Relaxed structures: RuAl2

The amount of Tl in RuAl2 was varied, by putting it in place of one Al atom in cells of 48, 24 and 6 atoms. In each cell the atoms and the lattice relaxed.

RuAl2 (Fddd), relaxed in PBE0 (VASP):
{"group": "Fddd", "origin": 2, "cell": {"a": 4.685, "b": 7.957, "c": 8.749}, "sites": [["Al", "16f", 0.125, 0.2963, 0.125], ["Ru", "8b", 0.125, 0.125, 0.625]]}

Tl substituting for Al in RuAl2 (Fddd), 3.12% Tl, relaxed in r2SCAN (our DFT code):
48
Lattice="4.7301 -8.022 -0.0084 -4.7301 -8.022 0.0084 4.7459 0 -8.8224" pbc="T T T"
Ru 4.749 -12.033 -8.819
Al 7.111 -10.659 -8.826
Ru 3.473 -14.006 -6.619
Al 3.534 -11.411 -6.613
Ru 1.194 -10.111 -6.613
Ru 5.924 -10.017 -6.621
Al 3.603 -8.687 -6.629
Al 5.924 -7.372 -6.621
Tl 1.194 -7.334 -6.613
Ru 3.646 -5.984 -6.615
Al 5.924 -4.659 -6.621
Al 1.194 -4.557 -6.613
Al 3.584 -3.389 -6.62
Al 3.516 -0.665 -6.605
Al 2.366 -14.679 -4.402
Ru 2.378 -12.037 -4.395
Al 0.004 -10.655 -4.403
Al 4.738 -10.659 -4.416
Al 2.376 -9.41 -4.41
Ru 4.725 -8.021 -4.416
Al 2.423 -6.61 -4.356
Al -0.007 -5.373 -4.401
Al 4.764 -5.363 -4.409
Ru 2.37 -4.011 -4.414
Al 2.368 -1.377 -4.399
Ru -0.055 -8.051 -4.343
Ru 1.182 -14.04 -2.204
Al 1.181 -11.405 -2.205
Ru -1.179 -10.044 -2.201
Ru 3.552 -10.029 -2.21
Al 1.185 -8.663 -2.204
Al -1.179 -7.384 -2.201
Al 3.552 -7.421 -2.21
Ru 1.191 -6.018 -2.207
Al 3.552 -4.655 -2.21
Al -1.179 -4.642 -2.201
Al 1.192 -3.383 -2.206
Al 1.188 -0.641 -2.207
Al -0.05 -14.632 -0.055
Ru -2.303 -8.051 -0.06
Al -2.361 -10.655 0
Al 0.005 -9.399 -0.012
Ru 2.378 -8.021 -0.004
Al 0.007 -6.657 -0.009
Al -2.35 -5.373 -0.002
Al 2.339 -5.363 -0.01
Ru -0.005 -4.015 -0.016
Al -0.003 -1.388 -0.002

Tl substituting for Al in RuAl2 (Fddd), 3.12% Tl, relaxed in PBEsol (GPAW):
48
Lattice="4.7291 -8.0256 -0.0077 -4.7291 -8.0256 0.0077 4.7436 0 -8.8189" pbc="T T T"
Ru 4.746 -12.038 -8.816
Ru 7.121 -8.024 -8.822
Ru 3.477 -14.014 -6.615
Al 3.535 -11.415 -6.612
Ru 1.193 -10.112 -6.61
Ru 5.922 -10.023 -6.618
Al 3.597 -8.689 -6.625
Al 5.922 -7.379 -6.618
Tl 1.193 -7.343 -6.61
Ru 3.639 -5.989 -6.613
Al 5.922 -4.661 -6.618
Al 1.193 -4.568 -6.61
Al 3.58 -3.39 -6.617
Al 3.518 -0.663 -6.604
Al 2.364 -14.685 -4.401
Ru 2.376 -12.043 -4.395
Al 0.003 -10.662 -4.401
Al 4.735 -10.663 -4.414
Al 2.373 -9.413 -4.409
Ru 4.724 -8.024 -4.414
Al 2.419 -6.615 -4.359
Al -0.006 -5.379 -4.4
Al 4.76 -5.367 -4.407
Ru 2.369 -4.013 -4.412
Al 2.366 -1.378 -4.399
Ru -0.053 -8.054 -4.343
Ru 1.182 -14.046 -2.203
Al 1.181 -11.409 -2.204
Ru -1.179 -10.046 -2.201
Ru 3.55 -10.033 -2.209
Al 1.185 -8.665 -2.203
Al -1.179 -7.385 -2.201
Al 3.55 -7.421 -2.209
Ru 1.19 -6.02 -2.206
Al 3.55 -4.654 -2.209
Al -1.179 -4.643 -2.201
Al 1.191 -3.384 -2.205
Al 1.187 -0.639 -2.207
Al -0.047 -14.64 -0.05
Ru -2.304 -8.054 -0.058
Al -2.36 -10.662 -0.001
Al 2.366 -10.663 -0.003
Al 0.006 -9.403 -0.011
Al 0.008 -6.66 -0.009
Al -2.351 -5.379 -0.001
Al 2.341 -5.367 -0.01
Ru -0.005 -4.017 -0.014
Al -0.001 -1.387 -0.001

Tl substituting for Al in RuAl2 (Fddd), 3.12% Tl, relaxed in r2SCAN+D3(BJ)-ATM (our DFT code):
48
Lattice="4.7164 -7.9946 -0.0083 -4.7164 -7.9946 0.0083 4.7321 0 -8.8001" pbc="T T T"
Ru 4.735 -11.992 -8.797
Ru 3.464 -13.958 -6.602
Al 3.525 -11.371 -6.597
Ru 1.191 -10.076 -6.596
Ru 5.907 -9.983 -6.604
Al 3.592 -8.658 -6.612
Tl 1.191 -7.308 -6.596
Al 5.907 -7.347 -6.604
Ru 3.634 -5.963 -6.598
Al 5.907 -4.644 -6.604
Al 1.191 -4.543 -6.596
Al 3.573 -3.376 -6.603
Al 3.506 -0.663 -6.588
Al 2.359 -14.63 -4.391
Ru 2.371 -11.996 -4.384
Al 0.004 -10.62 -4.392
Al 4.724 -10.623 -4.405
Al 2.369 -9.377 -4.398
Ru 4.712 -7.994 -4.405
Al -0.007 -5.355 -4.39
Al 4.75 -5.344 -4.398
Ru 2.363 -3.998 -4.403
Al 2.361 -1.371 -4.388
Ru -0.053 -8.024 -4.332
Al 2.415 -6.589 -4.346
Ru 1.178 -13.992 -2.199
Al 1.178 -11.365 -2.2
Ru -1.175 -10.009 -2.196
Ru 3.541 -9.994 -2.204
Al 1.182 -8.634 -2.198
Al -1.175 -7.358 -2.196
Al 3.541 -7.395 -2.204
Ru 1.188 -5.998 -2.201
Al -1.175 -4.627 -2.196
Al 3.541 -4.64 -2.204
Al 1.188 -3.371 -2.2
Al 1.184 -0.64 -2.202
Al -0.049 -14.584 -0.054
Ru -2.297 -8.024 -0.06
Al -2.354 -10.62 0
Al 2.359 -10.623 -0.003
Al 0.006 -9.366 -0.012
Ru 2.371 -7.994 -0.003
Al 0.008 -6.635 -0.009
Al -2.344 -5.355 -0.002
Al 2.333 -5.344 -0.01
Ru -0.005 -4.002 -0.016
Al -0.003 -1.382 -0.002

Tl substituting for Al in RuAl2 (Fddd), 6.25% Tl, relaxed in r2SCAN (our DFT code):
24
Lattice="-4.7688 -4.0327 4.4392 4.7688 -4.0327 -4.4392 4.7365 -4.0327 4.4047" pbc="T T T"
Al 3.53 -4.706 -2.217
Al 4.751 -6.689 -0.021
Al 2.386 -5.41 -0.006
Ru 4.686 -4.06 0.038
Al 2.377 -2.656 -0.005
Al 0.024 -1.373 0.001
Al 3.599 -8.739 2.191
Tl 1.18 -7.382 2.207
Al 5.933 -7.415 2.189
Ru -1.281 -6.024 2.204
Ru 3.641 -6.024 2.209
Al 1.18 -4.614 2.207
Al -1.188 -3.422 2.221
Al 3.548 -3.422 2.192
Ru 1.18 -2.095 2.207
Al 4.689 -10.672 4.348
Al 2.336 -9.438 4.412
Ru 4.724 -8.07 4.4
Al -0.025 -5.41 4.419
Ru -2.326 -4.06 4.376
Ru 2.373 -4.038 4.418
Al 2.408 -6.64 4.47
Al 1.164 -8.704 6.629
Ru 1.164 -6.049 6.629

Tl substituting for Al in RuAl2 (Fddd), 6.25% Tl, relaxed in PBEsol (GPAW):
24
Lattice="-4.7654 -4.0326 4.4351 4.7654 -4.0326 -4.4351 4.7356 -4.0326 4.4033" pbc="T T T"
Al 3.531 -4.701 -2.214
Ru 7.137 -8.068 -0.019
Al 4.75 -6.691 -0.02
Al 2.383 -5.414 -0.006
Ru 4.686 -4.06 0.038
Al 2.376 -2.658 -0.004
Al 0.025 -1.372 0.003
Al 3.594 -8.733 2.19
Tl 1.18 -7.387 2.206
Al 5.931 -7.416 2.19
Ru -1.275 -6.025 2.204
Ru 3.636 -6.025 2.207
Al 1.18 -4.622 2.206
Al -1.186 -3.418 2.217
Al 3.547 -3.418 2.194
Ru 1.18 -2.092 2.206
Al 4.69 -10.673 4.351
Al 2.336 -9.437 4.409
Ru 4.724 -8.068 4.399
Al -0.023 -5.414 4.417
Ru -2.326 -4.06 4.373
Al 2.406 -6.641 4.463
Al 1.165 -8.701 6.625
Ru 1.165 -6.048 6.625

Tl substituting for Al in RuAl2 (Fddd), 6.25% Tl, relaxed in r2SCAN+D3(BJ)-ATM (our DFT code):
24
Lattice="-4.7548 -4.0189 4.4279 4.7548 -4.0189 -4.4279 4.7227 -4.0189 4.3936" pbc="T T T"
Al 3.52 -4.69 -2.211
Al 4.738 -6.667 -0.021
Al 2.378 -5.391 -0.006
Ru 4.674 -4.046 0.038
Al 2.37 -2.648 -0.005
Al 0.024 -1.367 0.001
Al 3.588 -8.709 2.185
Tl 1.177 -7.355 2.201
Al 5.915 -7.389 2.184
Ru -1.277 -6.004 2.199
Ru 3.63 -6.004 2.203
Al 1.177 -4.6 2.201
Al -1.185 -3.408 2.215
Al 3.538 -3.408 2.187
Ru 1.177 -2.087 2.201
Al 4.675 -10.638 4.337
Al 2.329 -9.405 4.401
Ru 4.711 -8.043 4.389
Al -0.025 -5.391 4.408
Ru -2.32 -4.046 4.364
Ru 2.366 -4.024 4.407
Al 2.401 -6.619 4.459
Al 1.161 -8.674 6.612
Ru 1.161 -6.028 6.612

Tl substituting for Al in RuAl2 (Fddd), 25% Tl, relaxed in r2SCAN (our DFT code):
6
Lattice="2.4447 -4.1731 -0.0355 -2.4447 -4.1731 0.0355 2.5112 0 -4.5319" pbc="T T T"
Ru 1.256 -6.292 -2.266
Tl 1.256 -3.503 -2.266
Al 1.256 -0.672 -2.266
Al 0 -6.816 0
Ru 0 -4.26 0
Al 0 -1.409 0

Tl substituting for Al in RuAl2 (Fddd), 25% Tl, relaxed in PBEsol (GPAW):
6
Lattice="2.4398 -4.1579 -0.0324 -2.4398 -4.1579 0.0324 2.5007 0 -4.5228" pbc="T T T"
Ru 1.25 -6.268 -2.261
Tl 1.25 -3.489 -2.261
Al 1.25 -0.665 -2.261
Al 0 -6.801 0
Ru 0 -4.237 0
Al 0 -1.409 0

Tl substituting for Al in RuAl2 (Fddd), 25% Tl, relaxed in r2SCAN+D3(BJ)-ATM (our DFT code):
6
Lattice="2.437 -4.1566 -0.0352 -2.437 -4.1566 0.0352 2.5029 0 -4.5222" pbc="T T T"
Ru 1.251 -6.267 -2.261
Tl 1.251 -3.487 -2.261
Al 1.251 -0.669 -2.261
Al 0 -6.793 0
Ru 0 -4.242 0
Al 0 -1.403 0

Tl substituting for Al in RuAl2 (Fddd), 25% Tl, relaxed in PBE0 (VASP):
6
Lattice="2.4397 -4.1595 -0.0328 -2.4397 -4.1595 0.0328 2.5016 0 -4.5008" pbc="T T T"
Ru 1.251 -6.275 -2.25
Tl 1.251 -3.488 -2.25
Al 1.251 -0.661 -2.25
Al 0 -6.791 0
Ru 0 -4.253 0
Al 0 -1.409 0
